Relaxed structures: Fe4CoPt2Ni

In Fe4CoPt2Ni, every Pt atom was replaced by Mn or Pd. Each began in the structure of Fe4CoPt2Ni, and the atoms and the lattice relaxed within its symmetry.

Fe4CoMn2Ni (R3m), held on the lattice of Fe4CoPt2Ni, spin-polarized, relaxed in LDA (VASP):
{"group": "R3m", "cell": {"a": 4.055, "c": 20.219}, "sites": [["Co", "3a", 0, 0, 0.1238], ["Fe", "3a", 0, 0, 0.2491], ["Fe", "3a", 0, 0, 0.5016], ["Fe", "3a", 0, 0, 0.7514], ["Fe", "3a", 0, 0, 0.9967], ["Mn", "3a", 0, 0, 0.6253], ["Mn", "3a", 0, 0, 0.8763], ["Ni", "3a", 0, 0, 0.3758]]}
